Relaxed structures: V2MoMn

The outermost plane of Mn on both faces of a (110) film of V2MoMn was replaced by Fe, Co or Hf. The film has 16 atoms in its cell. They relaxed, at the in-plane lattice that an earlier step gave it.

A (110) film of V2MoMn, about 8 Å thick, relaxed in PBEsol:
16
Lattice="5.8858 0 0 0 4.1619 0 0 0 19.2429" pbc="T T F"
V 4.412 0 6.512
Mo 0.018 2.081 6.515
V 2.919 2.081 6.556
Mn 1.466 0 6.699
Mn 4.414 2.081 8.537
Mo 2.959 0 8.588
V 5.883 0 8.552
V 1.472 2.081 8.595
V 4.415 0 10.648
Mn 1.472 0 10.705
Mo 0.016 2.081 10.655
V 2.94 2.081 10.691
Mn 4.409 2.081 12.544
Mo 2.961 0 12.728
V 5.862 0 12.687
V 1.469 2.081 12.73

A (110) film of V2MoMn, about 8 Å thick, relaxed in r2SCAN:
16
Lattice="5.8858 0 0 0 4.1619 0 0 0 19.2429" pbc="T T F"
V 4.408 0 6.444
Mo 0.018 2.081 6.469
V 2.91 2.081 6.515
Mn 1.466 0 6.671
V 5.885 0 8.54
Mn 4.42 2.081 8.512
Mo 2.963 0 8.573
V 1.472 2.081 8.591
Mn 1.477 0 10.731
V 4.415 0 10.652
Mo 0.02 2.081 10.67
V 2.942 2.081 10.703
Mn 4.409 2.081 12.572
V 5.853 0 12.728
Mo 2.961 0 12.774
V 1.465 2.081 12.799

A (110) film of V2MoMn, about 8 Å thick, with Fe for the outermost Mn, spin-polarized, relaxed in PBEsol:
16
Lattice="5.8858 0 0 0 4.1619 0 0 0 19.2181" pbc="T T F"
V 4.411 0 6.511
Mo 5.883 2.081 6.521
V 2.931 2.081 6.557
Fe 1.47 0 6.665
V 5.876 0 8.543
Mn 4.418 2.081 8.542
Mo 2.967 0 8.581
V 1.474 2.081 8.564
Mo 0.024 2.081 10.637
Mn 1.475 0 10.676
V 4.416 0 10.654
V 2.933 2.081 10.675
Fe 4.413 2.081 12.553
Mo 2.94 0 12.697
V 5.873 0 12.661
V 1.468 2.081 12.707

A (110) film of V2MoMn, about 8 Å thick, with Fe for the outermost Mn, spin-polarized, relaxed in r2SCAN (doubtful):
16
Lattice="5.8858 0 0 0 4.1619 0 0 0 19.2181" pbc="T T F"
V 4.428 0 6.412
V 2.926 2.081 6.37
Mo 5.866 2.081 6.389
Fe 1.473 0 6.53
Mo 2.958 0 8.543
V 5.884 0 8.517
V 1.465 2.081 8.536
Mn 4.43 2.081 8.509
Mn 1.487 0 10.709
V 4.407 0 10.682
Mo 0.015 2.081 10.675
V 2.941 2.081 10.701
Fe 4.415 2.081 12.688
Mo 2.923 0 12.829
V 5.869 0 12.848
V 1.485 2.081 12.806

A (110) film of V2MoMn, about 8 Å thick, with Co for the outermost Mn, relaxed in PBEsol:
16
Lattice="5.8858 0 0 0 4.1619 0 0 0 19.2181" pbc="T T F"
V 4.409 0 6.522
Mo 5.864 2.081 6.538
V 2.953 2.081 6.575
Co 1.473 0 6.652
V 5.866 0 8.548
Mo 2.971 0 8.588
V 1.475 2.081 8.551
Mn 4.419 2.081 8.555
Mo 0.028 2.081 10.63
Mn 1.476 0 10.663
V 4.418 0 10.668
V 2.923 2.081 10.67
V 0.01 0 12.644
Co 4.416 2.081 12.566
Mo 2.921 0 12.68
V 1.466 2.081 12.696

A (110) film of V2MoMn, about 8 Å thick, with Co for the outermost Mn, relaxed in r2SCAN:
16
Lattice="5.8858 0 0 0 4.1619 0 0 0 19.2181" pbc="T T F"
V 4.407 0 6.476
V 2.947 2.081 6.532
Mo 5.869 2.081 6.493
Co 1.479 0 6.623
V 5.866 0 8.538
V 1.47 2.081 8.54
Mn 4.421 2.081 8.537
Mo 2.97 0 8.58
Mo 0.028 2.081 10.638
Mn 1.478 0 10.681
V 4.413 0 10.678
V 2.923 2.081 10.68
Co 4.422 2.081 12.595
V 0.004 0 12.686
Mo 2.926 0 12.725
V 1.464 2.081 12.742

A (110) film of V2MoMn, about 8 Å thick, with Hf for the outermost Mn, relaxed in PBEsol:
16
Lattice="5.8858 0 0 0 4.1619 0 0 0 19.2181" pbc="T T F"
Hf 1.517 0 6.074
Mo 5.792 2.081 6.485
V 4.432 0 6.557
V 3.068 2.081 6.554
V 1.451 2.081 8.515
Mo 2.93 0 8.588
V 5.852 0 8.568
Mn 4.388 2.081 8.603
Mn 1.445 0 10.615
V 2.909 2.081 10.65
Mo 5.873 2.081 10.63
V 4.394 0 10.703
V 0.125 0 12.665
Mo 2.849 0 12.733
V 1.489 2.081 12.661
Hf 4.46 2.081 13.144

A (110) film of V2MoMn, about 8 Å thick, with Hf for the outermost Mn, relaxed in r2SCAN:
16
Lattice="5.8858 0 0 0 4.1619 0 0 0 19.2181" pbc="T T F"
Hf 1.522 0 6.019
Mo 5.787 2.081 6.43
V 4.435 0 6.515
V 3.072 2.081 6.514
V 1.446 2.081 8.493
Mo 2.93 0 8.579
V 5.849 0 8.56
Mn 4.389 2.081 8.586
Mn 1.446 0 10.632
Mo 5.873 2.081 10.639
V 4.389 0 10.725
V 2.906 2.081 10.658
V 0.129 0 12.704
V 1.492 2.081 12.703
Mo 2.844 0 12.788
Hf 4.465 2.081 13.199
